Crystal record: Zr2Ta2FeCo (P422)

This crystal was built from Ta4FeCo (I422) by making a 2 + 2 superlattice of Ta and Zr (001) planes.

Method
VASP relaxed the cell in r2SCAN, with PBE PAW potentials (Fe, Co, Zr_sv, Ta_pv), a 450 eV cutoff, Gaussian smearing of 0.1 eV. A copy was also relaxed with PBEsol (VASP) and the machine-learned potential MACE-MPA-0.

Computing times, on virtual CPUs of a shared Intel Xeon server
Method | k-points | One run
r2SCAN (VASP) | 5×5×3 | not given
r2SCAN (GPAW) | 5×5×3 | 35 min on 8 CPUs
PBEsol (VASP) | 5×5×3 | not given
MS0 (VASP) | 5×5×3 | not given
MACE-MPA-0 | n/a | under 1 s on 1 CPU
One run is the wall time to compute the 24-atom cell from scratch, at fixed geometry with those k-points, plus any analysis of its bands, orbitals and charges, which differs between methods.

The properties listed below are for a state with no moment on Co or Fe. The density of states is a broadened average over interpolated bands, and can be 20% or more from the value at the Fermi level itself.

Structure
data_Zr2Ta2FeCo
_symmetry_space_group_name_H-M 'P422'
_symmetry_Int_Tables_number 89
_cell_length_a 6.139
_cell_length_b 6.139
_cell_length_c 10.686
_cell_angle_alpha 90
_cell_angle_beta 90
_cell_angle_gamma 90
loop_
_atom_site_label
_atom_site_fract_x
_atom_site_fract_y
_atom_site_fract_z
Fe1 0 0 0.2635
Fe2 0.5 0.5 0
Fe3 0.5 0.5 0.5
Co1 0.5 0.5 0.2634
Co2 0 0 0
Co3 0 0 0.5
Zr1 0.1737 0.3271 0.1349
Ta1 0.3363 0.1626 0.3851

Properties
Property | r2SCAN | PBEsol | MACE-MPA-0
Formation energy (eV/atom) | −0.032 | −0.190 | −0.164
Volume per atom (Å³) | 16.78 | 16.33 | 17.02
Bulk modulus (GPa) | n/a | n/a | 160
Density of states within 0.4 eV of E_F (states/eV per atom) | 1.08 | 1.18 | n/a

It has no band gap in r2SCAN, and the states at the Fermi level are mainly Ta d, Zr d and Fe d.

Stability
At 0 K, MACE-MPA-0 finds no imaginary vibration at the zone centre.